Crystal record: Na2RbRhCl6 (R3)

Na2RbRhCl6 was built from Na2LiRhCl6 (R3) by replacing Li by Rb.

Method
Structure relaxed by HSE06 in our DFT code. Relaxed separately: r2SCAN (our DFT code) and the machine-learned potential PET-OMat-S+D3(BJ).

Computing times, on virtual CPUs of a shared AMD EPYC server
Method | k-points | One run
HSE06 (our DFT code) | 3×3×3 | 65 s on 1 CPU
r2SCAN (our DFT code) | 5×5×5 | 83 s on 1 CPU
r2SCAN+D3(BJ) (our DFT code) | 5×5×5 | 50 s on 1 CPU
mBEEF (VASP) | 5×5×5 | not given
DD-r2SCANH (our DFT code) | 3×3×3 | 61 s on 2 CPUs
PET-OMat-S+D3(BJ) | n/a | under 1 s on 1 CPU
One run is the wall time to compute the 10-atom cell from scratch, at fixed geometry with those k-points, plus any analysis of its bands, orbitals and charges, which differs between methods. One run of DD-r2SCANH (our DFT code) leaves out the run for its permittivity. Semilocal runs correct the energies, forces and stresses of HSE06 (our DFT code) for a coarse k-mesh, and a single run's time leaves them out.

An atom moved by 0.8 Å as the cell relaxed, so its bonds may not be those that it was built with. The HSE06 k-mesh is coarse, which can put its gap about 0.05 eV off.

Structure
The crystal is trigonal (R3). Its primitive cell in fractional coordinates:
a, b, c = 7.716, 7.716, 7.716 Å; α, β, γ = 53.9°, 53.9°, 53.9°
Rb 0.7877 0.7877 0.7877
Na 0.9969 0.9969 0.9969
Na 0.5274 0.5274 0.5274
Cl 0.8036 0.3128 0.201
Cl 0.3128 0.201 0.8036
Cl 0.201 0.8036 0.3128
Cl 0.5485 0.9969 0.1903
Cl 0.9969 0.1903 0.5485
Cl 0.1903 0.5485 0.9969
Rh 0.1774 0.1774 0.1774

Properties
Band gap (eV): HSE06 gives 3.63, r2SCAN gives 2.19
Formation energy (eV/atom): HSE06 gives −1.519, r2SCAN gives −1.602, PET-OMat-S+D3(BJ) gives −1.597
Volume per atom (Å³): HSE06 gives 27.86, r2SCAN gives 27.08, PET-OMat-S+D3(BJ) gives 26.05
Bulk modulus (GPa): PET-OMat-S+D3(BJ) gives 18
Shear modulus (GPa): PET-OMat-S+D3(BJ) gives 8
Debye temperature from elasticity (K): PET-OMat-S+D3(BJ) gives 193

In HSE06 the gap is direct. The hybrid DD-r2SCANH in our DFT code disagrees on the band gap, giving 5.57 eV.

Stability
At 0 K, HSE06 finds no imaginary vibration at the zone centre.